Relaxed structures: HfSn2S6

In HfSn2S6, one S atom in 18 (next to 3 Sn) was replaced by P, As or Br. All runs used one cell of 27 atoms, in which the atoms and the lattice relaxed.

P substituting for S (next to 3 Sn) in HfSn2S6 (C2/m), 1 in 18, spin-polarized, relaxed in PBE+D3(BJ) (VASP):
27
Lattice="-6.4021 5.4915 -0.2497 6.4021 5.4915 0.2497 2.1237 0 -8.3409" pbc="T T T"
S -2.138 3.72 -7.33
S -2.138 7.263 -7.33
Sn -0.322 5.491 -7.064
P 4.159 5.491 -7.004
Sn 5.975 3.671 -6.753
Sn 5.975 7.312 -6.753
S 1.419 3.635 -6.734
S 1.419 7.348 -6.734
S 7.818 5.491 -6.471
Hf -5.296 5.491 -4.459
S -0.656 5.491 -4.462
S -0.656 1.83 -4.377
S -0.656 9.153 -4.377
Hf 1.074 3.656 -4.158
Hf 1.074 7.327 -4.158
S 2.841 1.838 -3.927
S 2.824 5.491 -3.889
S 2.841 9.145 -3.927
S -5.66 5.491 -1.888
S 0.677 3.62 -1.646
Sn -3.896 3.665 -1.576
Sn -3.896 7.318 -1.576
S 0.677 7.363 -1.646
S -2.103 5.491 -1.305
Sn 2.417 5.491 -1.248
S 4.248 3.665 -1.03
S 4.248 7.318 -1.03

As substituting for S (next to 3 Sn) in HfSn2S6 (C2/m), 1 in 18, spin-polarized, relaxed in PBE+D3(BJ) (VASP):
27
Lattice="-6.4086 5.5063 -0.2536 6.4086 5.5063 0.2536 2.1213 0 -8.352" pbc="T T T"
S -2.138 3.744 -7.349
S -2.138 7.269 -7.349
Sn -0.323 5.506 -7.081
As 4.043 5.506 -6.969
Sn 5.988 3.662 -6.753
Sn 5.988 7.351 -6.753
S 1.424 3.652 -6.738
S 1.424 7.361 -6.738
S 7.816 5.506 -6.479
Hf -5.285 5.506 -4.47
S -0.653 5.506 -4.478
S -0.65 1.829 -4.376
S -0.65 9.184 -4.376
Hf 1.058 3.656 -4.148
Hf 1.058 7.357 -4.148
S 2.845 1.848 -3.935
S 2.826 5.506 -3.898
S 2.845 9.164 -3.935
S -5.655 5.506 -1.899
S 0.676 3.618 -1.654
S 0.676 7.395 -1.654
Sn -3.892 3.678 -1.586
Sn -3.892 7.334 -1.586
S -2.096 5.506 -1.31
Sn 2.428 5.506 -1.293
S 4.253 3.673 -1.024
S 4.253 7.339 -1.024

Br substituting for S (next to 3 Sn) in HfSn2S6 (C2/m), 1 in 18, relaxed in PBE+D3(BJ) (VASP):
27
Lattice="-6.6842 5.4533 -0.1802 6.6842 5.4533 0.1802 2.3126 0 -8.4289" pbc="T T T"
S -2.096 3.623 -7.363
S -2.096 7.283 -7.363
Sn -0.204 1.903 -7.059
Sn -0.314 5.453 -7.068
Br 4.399 5.453 -7.115
Sn -0.204 9.004 -7.059
S 1.544 3.674 -6.746
S 1.544 7.232 -6.746
S 8.156 5.453 -6.578
S -0.622 1.81 -4.493
S -0.632 5.453 -4.472
S -0.622 9.097 -4.493
Hf -5.517 5.453 -4.342
Hf 1.108 3.62 -4.195
Hf 1.108 7.287 -4.195
S 2.92 5.453 -4.052
S 2.909 1.824 -3.952
S 2.909 9.082 -3.952
S -5.896 5.453 -1.827
S 0.832 3.662 -1.662
S 0.832 7.244 -1.662
Sn 2.68 5.453 -1.565
Sn -4.071 3.642 -1.533
Sn -4.071 7.264 -1.533
S -2.266 5.453 -1.23
S 4.42 3.65 -1.038
S 4.42 7.257 -1.038
